Relaxed structures: CaFeGaO4

In CaFeGaO4, one Fe atom in 6 was replaced by V or Co. All runs used one cell of 42 atoms, in which the atoms and the lattice relaxed.

CaFeGaO4 (Cmcm), spin-polarized, relaxed in r2SCAN:
{"group": "Cmcm", "cell": {"a": 6.098, "b": 9.261, "c": 6.406}, "sites": [["Ca", "4b", 0, 0.5, 0], ["Fe", "4c", 0, 0.1471, 0.25], ["Ga", "4c", 0, 0.1457, 0.75], ["O", "8f", 0, 0.2469, 0.5039], ["O", "8g", 0.2209, 0.0019, 0.75]]}

CaFeGaO4 (Cmcm), spin-polarized, relaxed in PBEsol:
{"group": "Cmcm", "cell": {"a": 6.056, "b": 9.226, "c": 6.41}, "sites": [["Ca", "4a", 0, 0, 0], ["Fe", "4c", 0, 0.3523, 0.75], ["Ga", "4c", 0, 0.3541, 0.25], ["O", "8f", 0, 0.2528, 0.0027], ["O", "8g", 0.2227, 0.4989, 0.25]]}

CaFeGaO4 (Cmcm), spin-polarized, relaxed in r2SCAN+rVV10:
{"group": "Cmcm", "cell": {"a": 6.066, "b": 9.232, "c": 6.394}, "sites": [["Ca", "4a", 0, 0, 0], ["Fe", "4c", 0, 0.3524, 0.75], ["Ga", "4c", 0, 0.3539, 0.25], ["O", "8f", 0, 0.2525, 0.0039], ["O", "8g", 0.2215, 0.4982, 0.25]]}

CaFeGaO4 (Cmcm), spin-polarized, relaxed in HISS:
{"group": "Cmcm", "cell": {"a": 6.1, "b": 9.247, "c": 6.366}, "sites": [["Ca", "4b", 0, 0.5, 0], ["Fe", "4c", 0, 0.1465, 0.25], ["Ga", "4c", 0, 0.1455, 0.75], ["O", "8f", 0, 0.246, 0.5042], ["O", "8g", 0.2188, 0.0021, 0.75]]}

CaFeGaO4 (Cmcm), spin-polarized, relaxed in HSE06:
{"group": "Cmcm", "cell": {"a": 6.126, "b": 9.289, "c": 6.394}, "sites": [["Ca", "4b", 0, 0.5, 0], ["Fe", "4c", 0, 0.1461, 0.25], ["Ga", "4c", 0, 0.1454, 0.75], ["O", "8f", 0, 0.2463, 0.5035], ["O", "8g", 0.2199, 0.0018, 0.75]]}

V substituting for Fe in CaFeGaO4 (Cmcm), 1 in 6, spin-polarized, relaxed in r2SCAN:
{"group": "C2", "cell": {"a": 14.216, "b": 9.266, "c": 8.848, "beta": 111.23}, "sites": [["Ca", "4c", 0.0834, 0.0865, 0.4168], ["Ca", "4c", 0.0841, 0.5845, 0.9205], ["Ca", "4c", 0.2483, 0.0848, 0.2474], ["Fe", "2a", 0, 0.9361, 0], ["Fe", "4c", 0.1664, 0.233, 0.8325], ["Fe", "4c", 0.1673, 0.4309, 0.333], ["Ga", "2a", 0, 0.2304, 0], ["Ga", "2b", 0, 0.4337, 0.5], ["Ga", "4c", 0.1666, 0.9392, 0.8343], ["Ga", "4c", 0.1692, 0.7239, 0.3328], ["O", "4c", 0.0705, 0.5879, 0.6412], ["O", "4c", 0.0737, 0.0866, 0.1482], ["O", "4c", 0.081, 0.8203, 0.4192], ["O", "4c", 0.0813, 0.3353, 0.4193], ["O", "4c", 0.0818, 0.3319, 0.9179], ["O", "4c", 0.0829, 0.837, 0.9118], ["O", "4c", 0.0919, 0.5864, 0.1861], ["O", "4c", 0.0923, 0.0811, 0.6845], ["O", "4c", 0.2407, 0.082, 0.9809], ["O", "4c", 0.2413, 0.5856, 0.4838], ["O", "4c", 0.2451, 0.8353, 0.7492], ["O", "4c", 0.2477, 0.8323, 0.2524], ["V", "2b", 0, 0.7305, 0.5]]}

V substituting for Fe in CaFeGaO4 (Cmcm), 1 in 6, spin-polarized, relaxed in PBEsol:
{"group": "C2", "cell": {"a": 14.205, "b": 9.23, "c": 8.82, "beta": 111.61}, "sites": [["Ca", "4c", 0.083, 0.0862, 0.4161], ["Ca", "4c", 0.0848, 0.5843, 0.9217], ["Ca", "4c", 0.2471, 0.0853, 0.2456], ["Fe", "2a", 0, 0.9334, 0], ["Fe", "4c", 0.1663, 0.2351, 0.8322], ["Fe", "4c", 0.1674, 0.4314, 0.3328], ["Ga", "2a", 0, 0.2297, 0], ["Ga", "2b", 0, 0.4307, 0.5], ["Ga", "4c", 0.1664, 0.9398, 0.834], ["Ga", "4c", 0.1694, 0.7247, 0.3331], ["O", "4c", 0.0707, 0.5885, 0.6416], ["O", "4c", 0.0741, 0.0854, 0.1495], ["O", "4c", 0.0801, 0.8201, 0.4207], ["O", "4c", 0.0822, 0.3326, 0.918], ["O", "4c", 0.0823, 0.3349, 0.418], ["O", "4c", 0.0826, 0.8358, 0.9108], ["O", "4c", 0.0912, 0.5855, 0.1858], ["O", "4c", 0.0918, 0.0825, 0.6829], ["O", "4c", 0.2413, 0.0832, 0.9816], ["O", "4c", 0.2414, 0.5842, 0.485], ["O", "4c", 0.2454, 0.8357, 0.7475], ["O", "4c", 0.2479, 0.8336, 0.2528], ["V", "2b", 0, 0.7284, 0.5]]}

V substituting for Fe in CaFeGaO4 (Cmcm), 1 in 6, spin-polarized, relaxed in r2SCAN+rVV10:
{"group": "C2", "cell": {"a": 14.181, "b": 9.236, "c": 8.817, "beta": 111.42}, "sites": [["Ca", "4c", 0.0835, 0.0861, 0.417], ["Ca", "4c", 0.084, 0.5845, 0.9202], ["Ca", "4c", 0.2486, 0.0847, 0.2479], ["Fe", "2a", 0, 0.9359, 0], ["Fe", "4c", 0.1663, 0.2332, 0.8325], ["Fe", "4c", 0.1673, 0.4301, 0.3329], ["Ga", "2a", 0, 0.2309, 0], ["Ga", "2b", 0, 0.4336, 0.5], ["Ga", "4c", 0.1667, 0.9387, 0.8346], ["Ga", "4c", 0.1691, 0.7244, 0.3327], ["O", "4c", 0.0707, 0.5882, 0.6417], ["O", "4c", 0.0739, 0.0865, 0.1485], ["O", "4c", 0.0811, 0.8214, 0.4189], ["O", "4c", 0.0812, 0.3346, 0.4194], ["O", "4c", 0.0818, 0.3324, 0.9178], ["O", "4c", 0.0828, 0.8365, 0.9119], ["O", "4c", 0.0917, 0.5864, 0.1857], ["O", "4c", 0.0921, 0.081, 0.6844], ["O", "4c", 0.2409, 0.0821, 0.9813], ["O", "4c", 0.2414, 0.5856, 0.484], ["O", "4c", 0.245, 0.8345, 0.7494], ["O", "4c", 0.2477, 0.8328, 0.2521], ["V", "2b", 0, 0.7316, 0.5]]}

Co substituting for Fe in CaFeGaO4 (Cmcm), 1 in 6, spin-polarized, relaxed in r2SCAN:
{"group": "C2", "cell": {"a": 14.182, "b": 9.257, "c": 8.838, "beta": 111.0}, "sites": [["Ca", "4c", 0.083, 0.5837, 0.9151], ["Ca", "4c", 0.0831, 0.0844, 0.4165], ["Ca", "4c", 0.2491, 0.5833, 0.7493], ["Co", "2b", 0, 0.7367, 0.5], ["Fe", "2a", 0, 0.9366, 0], ["Fe", "4c", 0.1661, 0.4351, 0.3332], ["Fe", "4c", 0.1666, 0.2301, 0.8329], ["Ga", "2a", 0, 0.2292, 0], ["Ga", "2b", 0, 0.4415, 0.5], ["Ga", "4c", 0.1667, 0.937, 0.8331], ["Ga", "4c", 0.1669, 0.7272, 0.3331], ["O", "4c", 0.0732, 0.5841, 0.6463], ["O", "4c", 0.0738, 0.0854, 0.1476], ["O", "4c", 0.0816, 0.3365, 0.4184], ["O", "4c", 0.0821, 0.3301, 0.9176], ["O", "4c", 0.084, 0.8278, 0.4159], ["O", "4c", 0.0844, 0.8367, 0.9152], ["O", "4c", 0.093, 0.0808, 0.6856], ["O", "4c", 0.093, 0.5845, 0.1855], ["O", "4c", 0.2403, 0.0812, 0.9804], ["O", "4c", 0.2406, 0.5842, 0.4807], ["O", "4c", 0.2485, 0.8299, 0.2517], ["O", "4c", 0.2488, 0.836, 0.7509]]}

Co substituting for Fe in CaFeGaO4 (Cmcm), 1 in 6, spin-polarized, relaxed in PBEsol:
{"group": "C2", "cell": {"a": 14.171, "b": 9.224, "c": 8.812, "beta": 111.38}, "sites": [["Ca", "4c", 0.0829, 0.5837, 0.9151], ["Ca", "4c", 0.0831, 0.0842, 0.4165], ["Ca", "4c", 0.2492, 0.5833, 0.7492], ["Co", "2b", 0, 0.7372, 0.5], ["Fe", "2a", 0, 0.936, 0], ["Fe", "4c", 0.1661, 0.4344, 0.3332], ["Fe", "4c", 0.1667, 0.2307, 0.8331], ["Ga", "2a", 0, 0.2295, 0], ["Ga", "2b", 0, 0.4408, 0.5], ["Ga", "4c", 0.1667, 0.9368, 0.8331], ["Ga", "4c", 0.1669, 0.7275, 0.3331], ["O", "4c", 0.0736, 0.5849, 0.6471], ["O", "4c", 0.0744, 0.0846, 0.1487], ["O", "4c", 0.0821, 0.3359, 0.4179], ["O", "4c", 0.0825, 0.3305, 0.9172], ["O", "4c", 0.0838, 0.8285, 0.4162], ["O", "4c", 0.084, 0.8363, 0.9157], ["O", "4c", 0.0924, 0.0817, 0.6846], ["O", "4c", 0.0925, 0.5837, 0.1843], ["O", "4c", 0.2409, 0.082, 0.9817], ["O", "4c", 0.2411, 0.5833, 0.4818], ["O", "4c", 0.2489, 0.8303, 0.2513], ["O", "4c", 0.2492, 0.8357, 0.7506]]}

Co substituting for Fe in CaFeGaO4 (Cmcm), 1 in 6, spin-polarized, relaxed in r2SCAN+rVV10:
{"group": "C2", "cell": {"a": 14.147, "b": 9.227, "c": 8.807, "beta": 111.18}, "sites": [["Ca", "4c", 0.083, 0.5837, 0.9151], ["Ca", "4c", 0.0831, 0.0843, 0.4165], ["Ca", "4c", 0.2491, 0.5833, 0.7493], ["Co", "2b", 0, 0.7374, 0.5], ["Fe", "2a", 0, 0.9361, 0], ["Fe", "4c", 0.1661, 0.4346, 0.3332], ["Fe", "4c", 0.1666, 0.2305, 0.8329], ["Ga", "2a", 0, 0.2296, 0], ["Ga", "2b", 0, 0.4412, 0.5], ["Ga", "4c", 0.1668, 0.9366, 0.8331], ["Ga", "4c", 0.1669, 0.7276, 0.3331], ["O", "4c", 0.0733, 0.5844, 0.6466], ["O", "4c", 0.074, 0.0853, 0.1479], ["O", "4c", 0.0816, 0.3359, 0.4184], ["O", "4c", 0.0821, 0.3307, 0.9176], ["O", "4c", 0.0841, 0.8285, 0.4159], ["O", "4c", 0.0844, 0.836, 0.9153], ["O", "4c", 0.0928, 0.0808, 0.6853], ["O", "4c", 0.0929, 0.5845, 0.1851], ["O", "4c", 0.2405, 0.0812, 0.9807], ["O", "4c", 0.2408, 0.5841, 0.481], ["O", "4c", 0.2485, 0.8305, 0.2518], ["O", "4c", 0.2489, 0.8354, 0.7509]]}

Co substituting for Fe in CaFeGaO4 (Cmcm), 1 in 6, spin-polarized, relaxed in HISS:
{"group": "C2", "cell": {"a": 14.109, "b": 9.241, "c": 8.81, "beta": 110.65}, "sites": [["Ca", "4c", 0.083, 0.5838, 0.9152], ["Ca", "4c", 0.0831, 0.0841, 0.4165], ["Ca", "4c", 0.2492, 0.5835, 0.7493], ["Co", "2b", 0, 0.7352, 0.5], ["Fe", "2a", 0, 0.9372, 0], ["Fe", "4c", 0.1661, 0.4358, 0.3332], ["Fe", "4c", 0.1667, 0.2297, 0.8329], ["Ga", "2a", 0, 0.2292, 0], ["Ga", "2b", 0, 0.4414, 0.5], ["Ga", "4c", 0.1668, 0.7271, 0.3333], ["Ga", "4c", 0.1668, 0.9374, 0.8332], ["O", "4c", 0.0725, 0.5839, 0.6449], ["O", "4c", 0.0731, 0.0856, 0.1463], ["O", "4c", 0.0815, 0.3374, 0.4185], ["O", "4c", 0.082, 0.3293, 0.9177], ["O", "4c", 0.0839, 0.8262, 0.4161], ["O", "4c", 0.0847, 0.8376, 0.9153], ["O", "4c", 0.0937, 0.0808, 0.687], ["O", "4c", 0.0937, 0.5847, 0.1869], ["O", "4c", 0.2396, 0.0813, 0.979], ["O", "4c", 0.24, 0.5843, 0.4793], ["O", "4c", 0.2483, 0.8291, 0.2521], ["O", "4c", 0.2488, 0.8369, 0.7513]]}

Co substituting for Fe in CaFeGaO4 (Cmcm), 1 in 6, spin-polarized, relaxed in HSE06:
{"group": "C2", "cell": {"a": 14.172, "b": 9.285, "c": 8.849, "beta": 110.66}, "sites": [["Ca", "4c", 0.0829, 0.5838, 0.9151], ["Ca", "4c", 0.0831, 0.0844, 0.4165], ["Ca", "4c", 0.2491, 0.5835, 0.7492], ["Co", "2b", 0, 0.7351, 0.5], ["Fe", "2a", 0, 0.9377, 0], ["Fe", "4c", 0.1662, 0.4362, 0.3332], ["Fe", "4c", 0.1666, 0.2292, 0.8329], ["Ga", "2a", 0, 0.229, 0], ["Ga", "2b", 0, 0.4416, 0.5], ["Ga", "4c", 0.1668, 0.9375, 0.8332], ["Ga", "4c", 0.1669, 0.7269, 0.3331], ["O", "4c", 0.0728, 0.584, 0.6456], ["O", "4c", 0.0734, 0.0853, 0.1469], ["O", "4c", 0.0818, 0.3371, 0.4182], ["O", "4c", 0.0822, 0.3296, 0.9175], ["O", "4c", 0.0838, 0.8267, 0.4162], ["O", "4c", 0.0844, 0.8373, 0.9155], ["O", "4c", 0.0933, 0.081, 0.6864], ["O", "4c", 0.0934, 0.5845, 0.1862], ["O", "4c", 0.24, 0.0814, 0.9797], ["O", "4c", 0.2403, 0.5841, 0.4799], ["O", "4c", 0.2486, 0.8294, 0.2517], ["O", "4c", 0.249, 0.8366, 0.751]]}
